Relaxed structures: Ta2VC3

In Ta2VC3, every Ta atom was replaced by Ti, Zr or Nb. Each began in the structure of Ta2VC3, and the atoms and the lattice relaxed within its symmetry.

Ta2VC3 (P4/mmm), relaxed in PBEsol:
{"group": "P4/mmm", "cell": {"a": 3.085, "c": 13.04}, "sites": [["C", "1b", 0, 0, 0.5], ["C", "1c", 0.5, 0.5, 0], ["C", "2g", 0, 0, 0.1711], ["C", "2h", 0.5, 0.5, 0.3358], ["Ta", "1a", 0, 0, 0], ["Ta", "1d", 0.5, 0.5, 0.5], ["Ta", "2h", 0.5, 0.5, 0.1736], ["V", "2g", 0, 0, 0.3339]]}

Ta2VC3 (P4/mmm), relaxed in r2SCAN+SOC:
{"group": "P4/mmm", "cell": {"a": 3.099, "c": 13.131}, "sites": [["C", "1b", 0, 0, 0.5], ["C", "1c", 0.5, 0.5, 0], ["C", "2g", 0, 0, 0.1705], ["C", "2h", 0.5, 0.5, 0.336], ["Ta", "1a", 0, 0, 0], ["Ta", "1d", 0.5, 0.5, 0.5], ["Ta", "2h", 0.5, 0.5, 0.1748], ["V", "2g", 0, 0, 0.3332]]}

Ti2VC3 (P4/mmm), relaxed in r2SCAN:
{"group": "P4/mmm", "cell": {"a": 3.02, "c": 12.756}, "sites": [["C", "1b", 0, 0, 0.5], ["C", "1c", 0.5, 0.5, 0], ["C", "2g", 0, 0, 0.1715], ["C", "2h", 0.5, 0.5, 0.3349], ["Ti", "1a", 0, 0, 0], ["Ti", "1d", 0.5, 0.5, 0.5], ["Ti", "2h", 0.5, 0.5, 0.1693], ["V", "2g", 0, 0, 0.3355]]}

Ti2VC3 (P4/mmm), relaxed in PBEsol:
{"group": "P4/mmm", "cell": {"a": 2.997, "c": 12.666}, "sites": [["C", "1b", 0, 0, 0.5], ["C", "1c", 0.5, 0.5, 0], ["C", "2g", 0, 0, 0.1714], ["C", "2h", 0.5, 0.5, 0.3348], ["Ti", "1a", 0, 0, 0], ["Ti", "1d", 0.5, 0.5, 0.5], ["Ti", "2h", 0.5, 0.5, 0.169], ["V", "2g", 0, 0, 0.3352]]}

Ti2VC3 (P4/mmm), relaxed in r2SCAN+SOC:
{"group": "P4/mmm", "cell": {"a": 3.02, "c": 12.756}, "sites": [["C", "1b", 0, 0, 0.5], ["C", "1c", 0.5, 0.5, 0], ["C", "2g", 0, 0, 0.1715], ["C", "2h", 0.5, 0.5, 0.3349], ["Ti", "1a", 0, 0, 0], ["Ti", "1d", 0.5, 0.5, 0.5], ["Ti", "2h", 0.5, 0.5, 0.1693], ["V", "2g", 0, 0, 0.3355]]}

Zr2VC3 (P4/mmm), unstable to distortion according to a learned potential, relaxed in PBEsol:
{"group": "P4/mmm", "cell": {"a": 3.206, "c": 13.41}, "sites": [["C", "1b", 0, 0, 0.5], ["C", "1c", 0.5, 0.5, 0], ["C", "2g", 0, 0, 0.1799], ["C", "2h", 0.5, 0.5, 0.3371], ["V", "2g", 0, 0, 0.3375], ["Zr", "1a", 0, 0, 0], ["Zr", "1d", 0.5, 0.5, 0.5], ["Zr", "2h", 0.5, 0.5, 0.1745]]}

Zr2VC3 (P4/mmm), unstable to distortion according to a learned potential, relaxed in r2SCAN+SOC:
{"group": "P4/mmm", "cell": {"a": 3.235, "c": 13.519}, "sites": [["C", "1b", 0, 0, 0.5], ["C", "1c", 0.5, 0.5, 0], ["C", "2g", 0, 0, 0.18], ["C", "2h", 0.5, 0.5, 0.3373], ["V", "2g", 0, 0, 0.3377], ["Zr", "1a", 0, 0, 0], ["Zr", "1d", 0.5, 0.5, 0.5], ["Zr", "2h", 0.5, 0.5, 0.1752]]}

Nb2VC3 (P4/mmm), relaxed in PBEsol:
{"group": "P4/mmm", "cell": {"a": 3.091, "c": 13.024}, "sites": [["C", "1b", 0, 0, 0.5], ["C", "1c", 0.5, 0.5, 0], ["C", "2g", 0, 0, 0.173], ["C", "2h", 0.5, 0.5, 0.3357], ["Nb", "1a", 0, 0, 0], ["Nb", "1d", 0.5, 0.5, 0.5], ["Nb", "2h", 0.5, 0.5, 0.1727], ["V", "2g", 0, 0, 0.3355]]}

Nb2VC3 (P4/mmm), relaxed in r2SCAN+SOC:
{"group": "P4/mmm", "cell": {"a": 3.112, "c": 13.124}, "sites": [["C", "1b", 0, 0, 0.5], ["C", "1c", 0.5, 0.5, 0], ["C", "2g", 0, 0, 0.1727], ["C", "2h", 0.5, 0.5, 0.3358], ["Nb", "1a", 0, 0, 0], ["Nb", "1d", 0.5, 0.5, 0.5], ["Nb", "2h", 0.5, 0.5, 0.1739], ["V", "2g", 0, 0, 0.3351]]}

Zr2VC3 (P4/mmm), held on the lattice of Ta2VC3, relaxed in r2SCAN:
{"group": "P4/mmm", "cell": {"a": 3.1, "c": 13.136}, "sites": [["C", "1b", 0, 0, 0.5], ["C", "1c", 0.5, 0.5, 0], ["C", "2g", 0, 0, 0.1794], ["C", "2h", 0.5, 0.5, 0.3371], ["V", "2g", 0, 0, 0.3376], ["Zr", "1a", 0, 0, 0], ["Zr", "1d", 0.5, 0.5, 0.5], ["Zr", "2h", 0.5, 0.5, 0.1741]]}

Zr2VC3 (P4/mmm), held on the lattice of Ta2VC3, relaxed in PBEsol:
{"group": "P4/mmm", "cell": {"a": 3.085, "c": 13.04}, "sites": [["C", "1b", 0, 0, 0.5], ["C", "1c", 0.5, 0.5, 0], ["C", "2g", 0, 0, 0.1794], ["C", "2h", 0.5, 0.5, 0.337], ["V", "2g", 0, 0, 0.3375], ["Zr", "1a", 0, 0, 0], ["Zr", "1d", 0.5, 0.5, 0.5], ["Zr", "2h", 0.5, 0.5, 0.1737]]}

Zr2VC3 (P4/mmm), held on the lattice of Ta2VC3, relaxed in r2SCAN+SOC:
{"group": "P4/mmm", "cell": {"a": 3.099, "c": 13.131}, "sites": [["C", "1b", 0, 0, 0.5], ["C", "1c", 0.5, 0.5, 0], ["C", "2g", 0, 0, 0.1793], ["C", "2h", 0.5, 0.5, 0.3371], ["V", "2g", 0, 0, 0.3376], ["Zr", "1a", 0, 0, 0], ["Zr", "1d", 0.5, 0.5, 0.5], ["Zr", "2h", 0.5, 0.5, 0.1741]]}
